Relaxed structures from a DFT study of N on O's site in La2O3 (P-3m1)

They can include metastable forms and reference structures, such as a clean host or a free molecule. Learned potentials proposed many of the starting structures, and made any amorphous part.

A periodic cell (La48NO71, charge +1), relaxed in r2SCAN:
120
Lattice="-11.8058 -6.8161 0 0 -13.6322 0 -7.8705 0 12.2532" pbc="T T T"
O -9.846 -17.03 0.048
O -7.877 -13.628 0.036
O -4.106 -13.597 0.03
O -9.832 -10.215 0.002
O -1.986 -10.222 0.011
O -7.871 -6.834 0.041
O -3.965 -6.829 0.036
O -2.022 -3.569 0.027
O -11.814 -13.66 0.058
O -5.937 -10.204 0.061
La -9.849 -14.785 1.536
La -2 -7.958 1.546
La -7.932 -4.587 1.525
La -11.851 -18.165 1.555
La -5.912 -14.74 1.564
La -11.861 -11.41 1.567
La -7.874 -11.361 1.551
La -3.985 -11.352 1.596
La -9.848 -8.014 1.581
La -5.931 -7.951 1.556
La -3.951 -4.564 1.581
La -1.971 -1.138 1.573
O -9.908 -5.734 2.139
O -11.834 -15.911 2.188
O -7.865 -15.936 2.169
O -9.85 -12.493 2.185
O -2.02 -12.491 2.235
O -11.829 -9.142 2.238
O -7.888 -9.099 2.237
O -3.963 -9.086 2.225
O -5.94 -5.673 2.206
O -2.006 -5.709 2.247
O -3.959 -2.286 2.218
O -5.924 -12.478 2.259
O -11.823 -18.185 3.973
O -13.794 -14.781 3.988
O -9.835 -14.778 3.989
O -5.913 -14.762 4.007
O -11.834 -11.398 4.005
O -7.883 -11.356 4.006
O -9.861 -7.982 4.022
O -5.926 -7.947 4.018
O -7.936 -4.575 3.955
O -3.971 -4.55 4.038
O -3.939 -11.339 4.06
O -13.787 -7.958 4.074
La -11.832 -15.914 4.617
La -7.864 -15.94 4.596
La -9.847 -12.487 4.608
La -13.775 -19.319 4.681
La -13.809 -12.519 4.688
La -5.913 -12.488 4.69
La -11.834 -9.127 4.68
La -7.88 -9.095 4.683
La -3.951 -9.057 4.679
La -9.885 -5.712 4.658
La -5.956 -5.68 4.662
La -3.955 -2.274 4.672
O -15.768 -20.441 6.185
O -13.66 -16.975 6.243
O -9.87 -17.006 6.164
O -15.731 -13.659 6.161
O -11.785 -13.697 6.17
O -7.895 -13.643 6.165
O -13.759 -10.27 6.169
O -9.854 -10.298 6.199
O -5.929 -10.225 6.187
O -11.8 -6.777 6.159
O -7.906 -6.773 6.159
O -6.004 -3.393 6.172
La -9.814 -14.755 7.42
La -13.783 -7.933 7.65
La -15.757 -18.18 7.678
La -13.707 -14.799 7.722
La -15.728 -11.383 7.668
La -11.809 -11.367 7.682
La -7.902 -11.354 7.685
La -5.888 -7.96 7.665
La -9.852 -7.927 7.674
La -11.796 -4.478 7.718
La -7.882 -4.542 7.683
La -5.925 -1.152 7.671
O -15.719 -15.912 8.33
O -13.767 -12.529 8.325
O -5.927 -12.502 8.326
O -15.741 -9.104 8.285
O -11.815 -9.076 8.302
O -7.882 -9.065 8.307
O -13.772 -5.655 8.322
O -9.86 -5.657 8.338
O -5.898 -5.686 8.309
O -9.855 -12.607 8.437
O -7.977 -2.228 8.435
O -11.596 -15.788 8.553
O -15.765 -18.188 10.124
O -17.691 -14.776 10.105
O -13.762 -14.811 10.135
O -15.74 -11.367 10.104
O -11.866 -11.293 10.102
O -7.864 -11.295 10.095
O -17.656 -7.969 10.078
O -13.782 -7.931 10.085
O -9.852 -7.947 10.114
O -7.845 -4.622 10.111
O -11.839 -4.516 10.133
La -17.732 -19.327 10.746
La -15.738 -15.92 10.781
La -17.675 -12.529 10.771
La -13.772 -12.516 10.789
La -9.872 -12.268 10.828
La -15.704 -9.096 10.757
La -11.834 -9.036 10.768
La -7.862 -9.04 10.769
La -13.788 -5.673 10.777
La -9.859 -5.665 10.793
La -7.692 -2.405 10.826
La -11.857 -15.937 10.925
O -9.224 -14.408 11.475
O -13.705 -17.008 12.212
N -8.024 -13.723 12.212

A periodic cell (La48NO71, charge +3, atomic moments summing to 1.5 μB), relaxed in r2SCAN:
120
Lattice="-11.8058 -6.8161 0 0 -13.6322 0 -7.8705 0 12.2532" pbc="T T T"
O -3.979 -6.805 0.026
O -9.848 -17.052 0.07
O -11.809 -13.643 0.07
O -7.889 -13.636 0.053
O -5.929 -10.19 0.062
O -7.894 -6.808 0.066
N -11.658 -6.702 0.127
La -9.854 -14.741 1.544
La -7.826 -11.388 1.543
La -1.995 -7.881 1.53
La -11.787 -18.06 1.622
La -5.979 -14.775 1.57
La -11.806 -11.368 1.568
La -3.929 -11.303 1.597
La -9.74 -7.997 1.648
La -5.91 -7.964 1.558
La -7.931 -4.581 1.556
La -4.027 -4.574 1.587
La -2.095 -1.194 1.623
O -1.934 -12.514 2.139
O -11.82 -9.035 2.138
O -7.894 -15.928 2.187
O -11.842 -15.849 2.199
O -9.841 -12.461 2.19
O -5.848 -12.509 2.179
O -7.853 -9.132 2.24
O -3.931 -9.065 2.218
O -9.899 -5.721 2.221
O -5.948 -5.688 2.222
O -2.009 -5.609 2.17
O -4.018 -2.295 2.21
O -11.822 -18.13 3.989
O -5.951 -14.758 3.988
O -13.794 -14.708 3.959
O -9.845 -14.742 4.011
O -7.839 -11.394 3.983
O -11.827 -11.334 3.972
O -3.898 -11.338 4.019
O -13.835 -7.975 4.02
O -9.82 -7.999 4.035
O -5.916 -7.96 4.018
O -7.924 -4.569 3.995
O -3.998 -4.539 4.022
La -11.854 -15.856 4.637
La -7.89 -15.934 4.617
La -9.843 -12.449 4.613
La -13.752 -19.329 4.657
La -13.819 -12.463 4.664
La -5.871 -12.495 4.679
La -11.838 -9.072 4.658
La -7.84 -9.14 4.705
La -3.925 -9.038 4.673
La -9.885 -5.704 4.684
La -5.951 -5.702 4.676
La -4.01 -2.27 4.705
O -15.725 -13.638 6.146
O -3.975 -13.633 6.146
O -11.833 -6.8 6.068
O -9.877 -16.992 6.175
O -13.69 -16.943 6.218
O -11.805 -13.646 6.166
O -7.905 -13.642 6.241
O -9.844 -10.327 6.2
O -13.788 -10.246 6.167
O -5.921 -10.239 6.165
O -7.893 -6.806 6.191
O -6.011 -3.359 6.196
La -9.849 -14.76 7.413
La -15.742 -18.156 7.636
La -11.846 -11.341 7.644
La -13.823 -7.934 7.649
La -7.894 -4.58 7.644
La -13.75 -14.761 7.712
La -15.756 -11.37 7.674
La -7.921 -11.407 7.724
La -9.847 -7.957 7.665
La -5.912 -7.978 7.669
La -11.809 -4.471 7.695
La -5.984 -1.146 7.719
O -15.736 -15.899 8.322
O -13.79 -12.501 8.337
O -5.902 -12.488 8.34
O -15.802 -9.081 8.328
O -7.897 -9.127 8.341
O -11.834 -9.047 8.283
O -13.774 -5.656 8.288
O -9.886 -5.678 8.306
O -5.899 -5.702 8.303
O -11.645 -15.787 8.523
O -9.912 -12.616 8.481
O -8.026 -2.264 8.475
O -15.727 -18.157 10.089
O -17.721 -14.808 10.11
O -13.81 -14.768 10.146
O -15.752 -11.365 10.117
O -11.929 -11.244 10.072
O -13.831 -7.923 10.085
O -9.856 -7.939 10.11
O -7.859 -4.7 10.07
O -11.843 -4.545 10.118
O -7.894 -11.389 10.196
O -17.759 -7.944 10.186
La -17.626 -19.259 10.721
La -15.755 -15.905 10.779
La -17.673 -12.571 10.77
La -13.806 -12.491 10.772
La -10.033 -12.195 10.811
La -15.748 -9.09 10.773
La -7.887 -9.073 10.781
La -11.871 -8.994 10.757
La -13.788 -5.678 10.762
La -9.885 -5.689 10.754
La -7.719 -2.577 10.803
La -11.921 -15.956 10.889
O -8.642 -14.08 11.708
O -11.686 -13.672 12.105
O -9.832 -3.27 12.101
O -13.74 -17.023 12.23
O -17.744 -10.273 12.205
O -9.918 -10.205 12.217

A periodic cell (La48NO71, atomic moments summing to 0.7 μB), relaxed in r2SCAN:
120
Lattice="-11.8058 -6.8161 0 0 -13.6322 0 -7.8705 0 12.2532" pbc="T T T"
O -9.833 -17.031 -0.001
O -7.871 -13.632 0.001
O -3.946 -13.632 0
O -9.832 -10.234 0.001
O -5.903 -10.224 0
O -1.974 -10.215 -0.001
O -7.859 -6.815 0.001
O -3.935 -6.816 -0.001
O 0.001 -6.816 0
O -5.903 -3.409 0
O -1.972 -3.419 -0.001
N 0 0.001 0
La -11.805 -18.147 1.517
La -9.837 -14.761 1.511
La -5.911 -14.77 1.512
La -11.806 -11.355 1.516
La -7.865 -11.364 1.512
La -3.929 -11.363 1.514
La -9.811 -7.967 1.519
La -5.896 -7.955 1.509
La -1.968 -7.947 1.508
La -7.875 -4.548 1.516
La -3.941 -4.548 1.51
La -1.993 -1.152 1.519
O -11.805 -15.889 2.173
O -7.875 -15.906 2.172
O -9.838 -12.492 2.172
O -5.899 -12.498 2.172
O -1.958 -12.502 2.174
O -11.806 -9.081 2.177
O -7.855 -9.096 2.175
O -3.931 -9.09 2.17
O -9.845 -5.684 2.177
O -5.905 -5.683 2.17
O -1.969 -5.677 2.17
O -3.949 -2.28 2.174
O -11.806 -18.165 3.966
O -13.773 -14.766 3.958
O -9.837 -14.765 3.961
O -5.907 -14.769 3.961
O -11.807 -11.359 3.961
O -7.867 -11.364 3.962
O -3.931 -11.361 3.96
O -13.783 -7.958 3.967
O -9.827 -7.958 3.968
O -5.898 -7.953 3.958
O -7.871 -4.546 3.961
O -3.937 -4.546 3.959
La -13.769 -19.314 4.615
La -11.805 -15.897 4.625
La -7.873 -15.906 4.621
La -13.775 -12.495 4.617
La -9.837 -12.494 4.621
La -5.899 -12.498 4.621
La -11.805 -9.085 4.616
La -7.862 -9.093 4.626
La -3.932 -9.088 4.617
La -9.841 -5.682 4.616
La -5.902 -5.683 4.618
La -3.943 -2.276 4.625
O -13.772 -17.037 6.128
O -11.809 -13.631 6.125
O -7.87 -13.633 6.132
O -13.777 -10.226 6.128
O -9.838 -10.224 6.127
O -5.899 -10.222 6.125
O -11.806 -6.816 6.122
O -7.866 -6.818 6.128
O -3.935 -6.816 6.126
O -9.838 -3.408 6.127
O -5.903 -3.411 6.126
O -3.935 0 6.127
La -15.733 -18.172 7.628
La -13.773 -14.766 7.636
La -9.835 -14.767 7.638
La -15.743 -11.361 7.636
La -11.814 -11.356 7.627
La -7.871 -11.363 7.637
La -13.777 -7.95 7.633
La -9.838 -7.955 7.632
La -5.9 -7.953 7.637
La -7.871 -4.552 7.628
La -11.803 -4.545 7.634
La -5.907 -1.134 7.639
O -15.739 -15.902 8.295
O -11.805 -15.903 8.294
O -13.777 -12.496 8.294
O -9.849 -12.49 8.285
O -5.893 -12.49 8.286
O -15.744 -9.087 8.294
O -11.808 -9.085 8.291
O -7.869 -9.09 8.293
O -13.77 -5.68 8.293
O -9.839 -5.684 8.293
O -5.902 -5.682 8.295
O -7.871 -2.284 8.288
O -15.727 -18.169 10.079
O -17.707 -14.77 10.084
O -13.771 -14.767 10.084
O -9.832 -14.764 10.077
O -15.744 -11.358 10.083
O -11.821 -11.351 10.078
O -7.871 -11.367 10.076
O -13.778 -7.951 10.082
O -9.838 -7.956 10.081
O -17.718 -7.947 10.08
O -7.871 -4.558 10.08
O -11.802 -4.543 10.082
La -17.684 -19.295 10.735
La -15.736 -15.9 10.745
La -11.802 -15.902 10.739
La -17.708 -12.5 10.744
La -13.78 -12.495 10.744
La -9.865 -12.481 10.733
La -15.747 -9.086 10.739
La -11.811 -9.083 10.741
La -7.869 -9.092 10.738
La -13.767 -5.679 10.742
La -9.839 -5.686 10.743
La -7.872 -2.301 10.737

A periodic cell (La48NO71, charge +2, atomic moments summing to 0.7 μB), relaxed in r2SCAN:
120
Lattice="-11.8058 -6.8161 0 0 -13.6322 0 -7.8705 0 12.2532" pbc="T T T"
O -2.001 -10.198 0.006
O -3.973 -6.813 0.041
O -9.85 -17.051 0.057
O -11.807 -13.648 0.074
O -7.876 -13.632 0.051
O -5.927 -10.193 0.073
O -7.874 -6.825 0.061
La -9.847 -14.76 1.546
La -1.99 -7.923 1.544
La -7.929 -4.585 1.542
La -11.813 -18.112 1.585
La -5.944 -14.751 1.568
La -11.832 -11.394 1.573
La -7.845 -11.367 1.554
La -3.955 -11.33 1.602
La -9.788 -8.003 1.608
La -5.915 -7.959 1.567
La -3.987 -4.58 1.59
La -2.071 -1.191 1.617
O -11.83 -15.879 2.2
O -7.875 -15.932 2.174
O -9.843 -12.475 2.192
O -5.883 -12.492 2.226
O -1.971 -12.521 2.174
O -11.833 -9.079 2.164
O -7.864 -9.112 2.249
O -3.94 -9.08 2.229
O -9.903 -5.731 2.178
O -5.943 -5.681 2.222
O -2.004 -5.66 2.215
O -3.997 -2.301 2.229
O -11.823 -18.161 3.986
O -9.836 -14.758 4.003
O -5.93 -14.759 3.999
O -13.787 -14.747 3.981
O -11.827 -11.361 3.982
O -7.858 -11.374 4.003
O -3.909 -11.345 4.038
O -13.818 -7.977 4.039
O -9.841 -7.992 4.03
O -5.915 -7.953 4.03
O -7.93 -4.57 3.97
O -3.982 -4.549 4.041
La -11.834 -15.889 4.632
La -7.874 -15.935 4.61
La -9.842 -12.466 4.619
La -13.758 -19.332 4.668
La -13.808 -12.491 4.681
La -5.889 -12.494 4.689
La -11.834 -9.1 4.666
La -7.857 -9.118 4.697
La -3.933 -9.052 4.68
La -9.88 -5.707 4.674
La -5.957 -5.689 4.675
La -3.989 -2.278 4.703
O -11.82 -6.798 6.115
O -13.672 -16.961 6.233
O -9.863 -16.997 6.178
O -15.717 -13.652 6.168
O -11.788 -13.662 6.175
O -7.897 -13.647 6.213
O -3.969 -13.631 6.163
O -13.762 -10.261 6.169
O -9.856 -10.318 6.2
O -5.915 -10.238 6.177
O -7.901 -6.776 6.168
O -6.016 -3.371 6.183
La -9.824 -14.754 7.437
La -15.75 -18.175 7.662
La -13.731 -14.783 7.721
La -15.733 -11.383 7.679
La -11.815 -11.357 7.681
La -7.91 -11.374 7.708
La -5.892 -7.963 7.665
La -13.797 -7.937 7.653
La -9.85 -7.934 7.674
La -7.888 -4.55 7.683
La -11.805 -4.476 7.71
La -5.952 -1.153 7.711
O -15.729 -15.913 8.333
O -13.768 -12.516 8.344
O -5.915 -12.497 8.344
O -15.76 -9.1 8.304
O -11.819 -9.063 8.305
O -7.886 -9.078 8.312
O -13.775 -5.659 8.31
O -9.87 -5.662 8.333
O -5.896 -5.689 8.314
O -11.625 -15.792 8.537
O -9.877 -12.613 8.479
O -8 -2.243 8.485
O -15.756 -18.183 10.118
O -17.698 -14.788 10.108
O -13.793 -14.793 10.142
O -15.734 -11.371 10.116
O -11.887 -11.272 10.113
O -7.873 -11.313 10.118
O -17.685 -7.962 10.125
O -13.798 -7.93 10.087
O -9.853 -7.934 10.118
O -7.846 -4.652 10.118
O -11.845 -4.537 10.124
La -17.684 -19.29 10.744
La -15.747 -15.918 10.785
La -17.663 -12.55 10.779
La -13.777 -12.511 10.793
La -15.712 -9.096 10.767
La -11.846 -9.013 10.772
La -7.871 -9.043 10.769
La -13.789 -5.681 10.775
La -9.871 -5.666 10.787
La -11.9 -15.957 10.91
La -9.929 -12.21 10.853
La -7.673 -2.49 10.857
O -8.938 -14.247 11.547
O -11.848 -13.659 12.223
N -7.897 -13.606 12.204
O -17.692 -10.238 12.246
O -13.716 -3.39 12.216
O -9.888 -3.422 12.207

A periodic cell (La24NO35, charge +3, net moment 2 μB), relaxed in HSE06:
60
Lattice="7.8705 0 -6.1266 -3.9353 6.8161 -6.1266 3.9353 6.8161 6.1266" pbc="T T T"
O 1.866 5.666 -8.299
O 5.91 5.662 -8.341
O 3.865 9.114 -8.251
La 3.881 4.655 -7.695
La 1.945 7.93 -7.679
La 5.819 7.915 -7.653
O 5.894 10.346 -6.31
O 5.946 3.408 -6.212
O 3.919 6.79 -6.232
O -0.079 6.871 -6.125
La 3.942 2.286 -4.66
La 1.968 5.622 -4.669
La -0.088 9.025 -4.658
La -1.885 5.662 -4.565
La 5.954 5.714 -4.616
La 3.876 9.042 -4.632
La 7.877 9.082 -4.627
La 5.751 12.445 -4.574
La 7.881 2.44 -4.487
O 3.971 4.534 -4.051
O 1.948 7.92 -4.06
O 7.847 11.434 -4.095
O 5.939 1.124 -4.041
O -0.009 4.462 -4.017
O -2.069 7.943 -3.959
O 5.892 7.983 -4.05
O 3.814 11.327 -3.983
O 8 4.672 -3.744
O 3.955 2.273 -2.259
O 0.028 2.207 -2.196
O 1.969 5.62 -2.246
O 5.852 5.726 -2.21
O -0.023 8.892 -2.246
O 3.921 9.039 -2.231
O 7.773 9.221 -2.249
O 1.89 12.45 -2.091
La 2.063 1.142 -1.622
La 0.004 4.495 -1.576
La 3.954 4.535 -1.603
La 1.978 7.865 -1.615
La 5.892 7.976 -1.55
La 9.685 8.256 -1.517
La 0.101 11.008 -1.478
La 3.886 11.288 -1.515
La 7.709 4.54 -1.371
O 11.066 6.387 -0.585
O 8.038 6.797 -0.262
O 5.833 3.523 -0.061
O 1.896 10.052 -0.119
O 1.936 3.447 0.007
O 0.026 6.702 0.011
O 3.87 6.761 0.044
O 5.851 10.172 -0.018
N 0.148 0.158 0.068
La 1.932 5.685 1.252
La 3.938 8.988 1.509
La 5.716 5.592 1.599
O 5.952 7.876 2.099
O 3.749 4.516 2.319
O 1.902 7.856 2.273

A periodic cell (La24NO35, charge +2, net moment 1 μB), relaxed in HSE06:
60
Lattice="7.8705 0 -6.1266 -3.9353 6.8161 -6.1266 3.9353 6.8161 6.1266" pbc="T T T"
O 5.891 5.69 -8.355
O 1.907 5.666 -8.296
O 3.84 9.1 -8.282
La 3.906 4.63 -7.683
La 1.909 7.935 -7.674
La 5.82 7.959 -7.66
O 5.847 10.215 -6.276
O 6.02 3.458 -6.176
O 3.943 6.806 -6.199
O -0.055 6.898 -6.139
La 1.973 5.655 -4.687
La 3.884 2.257 -4.647
La -1.944 5.697 -4.606
La 5.959 5.679 -4.62
La 3.937 9.029 -4.627
La 7.898 9.042 -4.579
La -0.067 9.058 -4.644
La 5.784 12.446 -4.598
La 7.848 2.4 -4.545
O -0.02 4.526 -4.061
O 3.962 4.521 -4.055
O 1.958 7.952 -4.051
O 7.839 11.379 -4.061
O 5.888 1.119 -4.039
O 5.928 7.946 -3.999
O -2.062 7.967 -4.001
O 3.86 11.312 -3.982
O 8.024 4.657 -3.749
O 0.032 2.314 -2.255
O 1.976 5.654 -2.272
O 3.908 2.263 -2.244
O 5.859 5.679 -2.221
O -0.019 8.934 -2.234
O 3.942 9.042 -2.211
O 7.831 9.182 -2.178
O 1.958 12.447 -2.127
La 1.993 1.14 -1.572
La 3.933 4.529 -1.607
La 0.004 4.564 -1.605
La 1.986 7.893 -1.611
La 5.92 7.935 -1.524
La 9.814 8.241 -1.451
La 3.927 11.294 -1.52
La 7.711 4.511 -1.38
La 0.148 11.081 -1.443
O 10.816 6.236 -0.713
N -0.001 0.126 -0.074
O 5.844 3.502 -0.084
O 7.84 6.767 -0.134
O 1.92 10.068 -0.087
O 1.95 3.471 -0.007
O 0.055 6.717 0.011
O 3.878 6.75 0.012
O 5.862 10.174 -0.004
La 1.969 5.679 1.274
La 3.92 9.037 1.496
La 5.785 5.625 1.574
O 5.894 7.894 2.141
O 3.793 4.538 2.319
O 1.94 7.834 2.299

A periodic cell (La24NO35, charge +1), relaxed in HSE06:
60
Lattice="7.8705 0 -6.1266 -3.9353 6.8161 -6.1266 3.9353 6.8161 6.1266" pbc="T T T"
O 5.895 5.693 -8.364
O 1.968 5.702 -8.259
O 3.863 9.119 -8.281
La 3.936 4.603 -7.661
La 1.901 7.968 -7.662
La 5.848 7.963 -7.66
O 6.051 3.465 -6.156
O 4.01 6.809 -6.153
O -0.044 6.88 -6.15
O 5.904 10.025 -6.181
La 1.967 5.677 -4.688
La -0.069 9.073 -4.653
La 3.845 2.243 -4.623
La 7.832 2.387 -4.552
La -1.988 5.675 -4.634
La 5.957 5.672 -4.611
La 3.987 9.042 -4.633
La 7.868 9.044 -4.579
La 5.916 12.521 -4.64
O -0.023 4.549 -4.056
O -2.071 7.96 -4.061
O 1.961 7.968 -4.071
O 5.858 1.175 -3.98
O 3.951 4.523 -4.04
O 3.947 11.328 -4.015
O 7.857 11.33 -3.971
O 5.932 7.91 -3.935
O 8.051 4.661 -3.746
O 1.977 5.687 -2.272
O -0.018 8.978 -2.269
O 0.022 2.338 -2.249
O 3.875 2.269 -2.206
O 5.887 5.641 -2.209
O 3.937 9.068 -2.213
O 2.021 12.437 -2.192
O 7.843 9.145 -2.134
La 3.928 4.533 -1.606
La 0.004 4.581 -1.605
La 1.979 7.939 -1.623
La 3.978 11.328 -1.561
La 1.927 1.094 -1.549
La 5.909 7.926 -1.501
La 9.861 8.192 -1.467
La 0.154 11.19 -1.479
La 7.761 4.529 -1.381
O 10.485 6.054 -0.835
O 5.891 3.502 -0.104
N 11.677 6.725 -0.118
O 1.908 10.111 -0.059
O 1.934 3.498 -0.009
O 0.035 6.739 -0.005
O 3.874 6.789 -0.031
O 7.67 6.794 -0.028
O 5.85 10.175 0.014
La 1.987 5.686 1.262
La 5.872 5.646 1.531
La 3.903 9.066 1.485
O 5.849 7.913 2.174
O 3.825 4.565 2.255
O 1.954 7.834 2.277

A periodic cell (La24NO35, net moment 1 μB), relaxed in HSE06:
60
Lattice="7.8705 0 -6.1266 -3.9353 6.8161 -6.1266 3.9353 6.8161 6.1266" pbc="T T T"
O 1.962 5.677 -8.286
O 5.915 5.673 -8.285
O 3.942 9.099 -8.286
La 3.937 4.553 -7.641
La 5.902 7.946 -7.641
La 1.98 7.952 -7.64
O 1.967 3.409 -6.129
O 5.906 3.412 -6.123
N -3.931 6.816 -6.127
O 0.01 6.818 -6.122
O 3.938 6.816 -6.122
O 1.974 10.22 -6.128
O 5.907 10.217 -6.127
La 3.951 2.274 -4.612
La 7.877 2.307 -4.597
La -1.933 5.66 -4.596
La 1.977 5.677 -4.613
La 5.906 5.684 -4.613
La 0.003 9.076 -4.613
La 3.933 9.083 -4.614
La 7.866 9.095 -4.612
La 5.876 12.48 -4.597
O 0.018 4.531 -3.954
O 3.943 4.545 -3.958
O 7.878 4.562 -3.955
O 1.972 7.946 -3.957
O 5.903 7.953 -3.958
O 3.923 11.353 -3.956
O 5.919 1.13 -3.949
O -1.973 7.943 -3.949
O 7.873 11.373 -3.95
O 0.006 2.259 -2.178
O 3.957 2.277 -2.174
O 1.976 5.677 -2.171
O 5.907 5.684 -2.17
O 9.852 5.688 -2.178
O 0.001 9.07 -2.173
O 3.935 9.086 -2.172
O 7.86 9.101 -2.172
O 1.961 12.501 -2.179
La 2.004 1.153 -1.531
La 0.012 4.537 -1.515
La 3.943 4.546 -1.516
La 7.877 4.553 -1.515
La 1.973 7.945 -1.515
La 5.901 7.954 -1.516
La 9.812 7.972 -1.531
La 0.002 11.324 -1.532
La 3.931 11.355 -1.515
O 1.973 3.411 -0.006
O 0.006 6.816 0
O 3.938 6.817 -0.007
O 7.869 6.818 -0.003
O 1.975 10.218 -0.003
La 1.976 5.687 1.514
La 5.9 5.681 1.513
La 3.942 9.08 1.513
O 3.938 4.533 2.156
O 1.963 7.959 2.159
O 5.918 7.955 2.157

A periodic cell (La24NO35, charge -1), relaxed in HSE06:
60
Lattice="7.8705 0 -6.1266 -3.9353 6.8161 -6.1266 3.9353 6.8161 6.1266" pbc="T T T"
N 3.938 6.816 -12.243
O 1.986 5.683 -8.282
O 5.897 5.691 -8.28
O 3.934 9.076 -8.283
La 3.944 4.529 -7.635
La 1.954 7.958 -7.634
La 5.919 7.969 -7.635
O 5.896 3.423 -6.126
O 0.025 6.827 -6.126
O 3.937 6.817 -6.1
O 1.975 10.218 -6.128
O 5.906 10.201 -6.14
La 7.867 2.223 -4.628
La 3.928 2.264 -4.6
La -2.002 5.711 -4.626
La 1.961 5.69 -4.614
La 5.901 5.664 -4.615
La 0.009 9.099 -4.598
La 3.951 9.088 -4.616
La 7.886 9.077 -4.597
La 5.954 12.517 -4.627
O 3.926 4.54 -3.958
O 7.862 4.541 -3.962
O 0.007 4.556 -3.964
O 5.915 7.939 -3.957
O 1.978 7.961 -3.955
O 3.95 11.349 -3.968
O 5.876 1.145 -3.928
O -1.94 7.973 -3.927
O 7.882 11.328 -3.927
O -0.005 2.3 -2.199
O 3.928 2.284 -2.166
O 1.966 5.688 -2.172
O 5.901 5.667 -2.171
O 9.821 5.659 -2.198
O 0.021 9.091 -2.165
O 3.952 9.088 -2.175
O 7.87 9.076 -2.16
O 2.003 12.487 -2.2
La 1.928 1.119 -1.503
La 3.924 4.542 -1.514
La 7.873 4.528 -1.529
La -0.006 4.551 -1.531
La 5.915 7.94 -1.513
La 9.879 7.922 -1.5
La 1.979 7.962 -1.51
La 0.013 11.404 -1.503
La 3.955 11.361 -1.532
O 1.976 3.423 -0.006
O 0.009 6.815 -0.001
O 3.935 6.819 -0.03
O 7.852 6.819 0.006
O 1.986 10.205 0.002
O 5.894 10.228 -0.005
La 1.961 5.666 1.507
La 5.928 5.679 1.509
La 3.931 9.104 1.508
O 3.947 4.557 2.151
O 1.978 7.939 2.157
O 5.893 7.951 2.152

A periodic cell (La24NO35, charge +3, net moment 2 μB), relaxed in DD-RSH-CAM:
60
Lattice="7.8705 0 -6.1266 -3.9353 6.8161 -6.1266 3.9353 6.8161 6.1266" pbc="T T T"
O 1.862 5.661 -8.299
O 5.912 5.662 -8.341
O 3.864 9.109 -8.249
La 3.882 4.657 -7.694
La 1.94 7.923 -7.683
La 5.815 7.913 -7.654
O 5.898 10.36 -6.316
O 5.954 3.396 -6.213
O 3.919 6.79 -6.235
O -0.089 6.88 -6.121
La 3.945 2.291 -4.655
La 1.971 5.622 -4.674
La -0.095 9.018 -4.651
La -1.882 5.668 -4.556
La 5.949 5.723 -4.61
La 3.881 9.037 -4.628
La 7.879 9.085 -4.617
La 5.744 12.44 -4.573
La 7.88 2.44 -4.479
O 3.972 4.534 -4.051
O 1.95 7.924 -4.06
O 7.849 11.436 -4.087
O 5.935 1.123 -4.035
O -0.009 4.462 -4.023
O -2.07 7.946 -3.95
O 5.896 7.985 -4.05
O 3.811 11.318 -3.983
O 7.986 4.67 -3.747
O 3.958 2.279 -2.263
O 1.966 5.621 -2.259
O 0.04 2.203 -2.2
O 5.846 5.737 -2.211
O -0.027 8.884 -2.244
O 3.917 9.039 -2.236
O 7.772 9.22 -2.247
O 1.893 12.449 -2.098
La 2.075 1.141 -1.632
La 0.01 4.493 -1.587
La 3.945 4.54 -1.606
La 1.977 7.862 -1.617
La 5.89 7.986 -1.561
La 9.689 8.26 -1.514
La 0.099 11.002 -1.474
La 3.884 11.284 -1.517
La 7.701 4.542 -1.369
O 11.08 6.392 -0.57
O 8.065 6.792 -0.278
O 5.841 3.54 -0.068
O 1.878 10.05 -0.123
O 1.928 3.458 0.016
O 0.033 6.684 0.019
O 5.847 10.171 -0.018
N 0.153 0.159 0.064
O 3.859 6.755 0.051
La 1.935 5.686 1.25
La 3.942 8.981 1.514
La 5.709 5.59 1.604
O 5.957 7.875 2.095
O 3.755 4.509 2.321
O 1.9 7.864 2.273

A periodic cell (La24NO35, charge +2, net moment 1 μB), relaxed in DD-RSH-CAM:
60
Lattice="7.8705 0 -6.1266 -3.9353 6.8161 -6.1266 3.9353 6.8161 6.1266" pbc="T T T"
O 5.891 5.691 -8.358
O 1.9 5.663 -8.296
O 3.841 9.097 -8.285
La 3.903 4.635 -7.7
La 1.912 7.934 -7.692
La 5.816 7.962 -7.664
O 5.841 10.209 -6.27
O 6.025 3.455 -6.177
O 3.941 6.801 -6.193
O -0.053 6.905 -6.145
La 1.966 5.652 -4.676
La 3.885 2.266 -4.642
La -1.938 5.699 -4.601
La 5.963 5.684 -4.611
La 3.934 9.026 -4.62
La 7.902 9.043 -4.57
La -0.063 9.057 -4.636
La 5.774 12.439 -4.595
La 7.852 2.409 -4.537
O -0.023 4.525 -4.057
O 3.96 4.527 -4.057
O 7.842 11.381 -4.063
O 5.886 1.12 -4.047
O 1.962 7.947 -4.048
O 5.928 7.95 -3.996
O -2.06 7.968 -3.999
O 3.856 11.303 -3.984
O 8.011 4.655 -3.749
O 0.035 2.314 -2.253
O 1.98 5.651 -2.273
O 3.905 2.26 -2.25
O 5.856 5.687 -2.223
O -0.021 8.935 -2.232
O 3.941 9.033 -2.214
O 7.83 9.182 -2.178
O 1.962 12.443 -2.133
La 1.995 1.134 -1.582
La 3.938 4.528 -1.615
La 0.006 4.567 -1.606
La 1.98 7.889 -1.615
La 5.923 7.936 -1.528
La 9.817 8.248 -1.451
La 3.925 11.283 -1.533
La 7.705 4.511 -1.38
La 0.146 11.082 -1.439
O 10.817 6.241 -0.705
N 0.003 0.12 -0.076
O 5.85 3.512 -0.095
O 7.832 6.768 -0.132
O 1.913 10.066 -0.09
O 1.959 3.48 -0.008
O 0.062 6.71 0.019
O 3.869 6.747 0.016
O 5.859 10.175 -0.004
La 1.967 5.676 1.283
La 3.928 9.035 1.504
La 5.783 5.625 1.579
O 5.901 7.896 2.14
O 3.803 4.535 2.319
O 1.942 7.846 2.3
